Relaxed structures: CdSnBr4

In CdSnBr4, a fraction x of the Br atoms was replaced by I. Every composition used one cell of 6 atoms with 4 of these sites, and the atoms and the lattice relaxed.

CdSnBr4 (C2/m), relaxed in rev-vdW-DF2 (VASP):
{"group": "C2/m", "cell": {"a": 12.765, "b": 4.129, "c": 7.321, "beta": 101.33}, "sites": [["Br", "4i", 0.1261, 0.5, 0.8922], ["Br", "4i", 0.1332, 0, 0.3556], ["Cd", "2a", 0, 0, 0], ["Sn", "2d", 0, 0.5, 0.5]]}
